Relaxed structures: Sr3PbO

In Sr3PbO, every Sr atom was replaced by Ca or Ba. Each began in the structure of Sr3PbO, and the atoms and the lattice relaxed within its symmetry.

Ba3PbO (Pm-3m), held on the lattice of Sr3PbO, relaxed in PBEsol (VASP):
{"group": "Pm-3m", "cell": {"a": 5.123}, "sites": [["Ba", "3c", 0, 0.5, 0.5], ["O", "1b", 0.5, 0.5, 0.5], ["Pb", "1a", 0, 0, 0]]}
